Relaxed structures: Ni3Sn

In Ni3Sn, one Sn atom in 6 was replaced by Al, As or Pb. All runs used one cell of 24 atoms, in which the atoms and the lattice relaxed.

Al substituting for Sn in Ni3Sn (P63/mmc), 1 in 6, relaxed in PBEsol (VASP):
{"group": "R32", "cell": {"a": 9.0, "c": 12.504}, "sites": [["Al", "3a", 0, 0, 0], ["Ni", "9d", 0, 0.5098, 0], ["Ni", "9e", 0, 0.8249, 0.5], ["Ni", "18f", 0.0007, 0.8299, 0.8359], ["Ni", "18f", 0.0065, 0.5096, 0.6665], ["Sn", "6c", 0, 0, 0.3331], ["Sn", "9e", 0, 0.3335, 0.5]]}

Al substituting for Sn in Ni3Sn (P63/mmc), 1 in 6, relaxed in r2SCAN (VASP):
{"group": "R32", "cell": {"a": 9.023, "c": 12.538}, "sites": [["Al", "3a", 0, 0, 0], ["Ni", "9d", 0, 0.51, 0], ["Ni", "9e", 0, 0.8247, 0.5], ["Ni", "18f", 0.0007, 0.8301, 0.8361], ["Ni", "18f", 0.0069, 0.5096, 0.6664], ["Sn", "6c", 0, 0, 0.3331], ["Sn", "9e", 0, 0.3335, 0.5]]}

As substituting for Sn in Ni3Sn (P63/mmc), 1 in 6, relaxed in PBEsol (VASP):
{"group": "R32", "cell": {"a": 8.999, "c": 12.536}, "sites": [["As", "3a", 0, 0, 0], ["Ni", "9d", 0, 0.5095, 0], ["Ni", "9e", 0, 0.8238, 0.5], ["Ni", "18f", 0.0016, 0.8323, 0.8367], ["Ni", "18f", 0.0055, 0.5083, 0.6661], ["Sn", "6c", 0, 0, 0.3337], ["Sn", "9e", 0, 0.3317, 0.5]]}

As substituting for Sn in Ni3Sn (P63/mmc), 1 in 6, relaxed in r2SCAN (VASP):
{"group": "R32", "cell": {"a": 9.023, "c": 12.582}, "sites": [["As", "3b", 0, 0, 0.5], ["Ni", "9d", 0, 0.8237, 0], ["Ni", "9e", 0, 0.5096, 0.5], ["Ni", "18f", 0.0017, 0.8325, 0.3366], ["Ni", "18f", 0.0056, 0.5083, 0.166], ["Sn", "6c", 0, 0, 0.1663], ["Sn", "9d", 0, 0.3314, 0]]}

Pb substituting for Sn in Ni3Sn (P63/mmc), 1 in 6, relaxed in PBEsol (VASP):
{"group": "R32", "cell": {"a": 9.094, "c": 12.613}, "sites": [["Ni", "9d", 0, 0.5058, 0], ["Ni", "9e", 0, 0.8272, 0.5], ["Ni", "18f", 0.0008, 0.8241, 0.1681], ["Ni", "18f", 0.0036, 0.5098, 0.333], ["Pb", "3a", 0, 0, 0], ["Sn", "6c", 0, 0, 0.3332], ["Sn", "9e", 0, 0.3338, 0.5]]}

Pb substituting for Sn in Ni3Sn (P63/mmc), 1 in 6, relaxed in r2SCAN (VASP):
{"group": "R32", "cell": {"a": 9.119, "c": 12.656}, "sites": [["Ni", "9d", 0, 0.8272, 0], ["Ni", "9e", 0, 0.5058, 0.5], ["Ni", "18f", 0.0008, 0.8242, 0.6681], ["Ni", "18f", 0.0036, 0.5098, 0.833], ["Pb", "3b", 0, 0, 0.5], ["Sn", "6c", 0, 0, 0.1668], ["Sn", "9d", 0, 0.3337, 0]]}
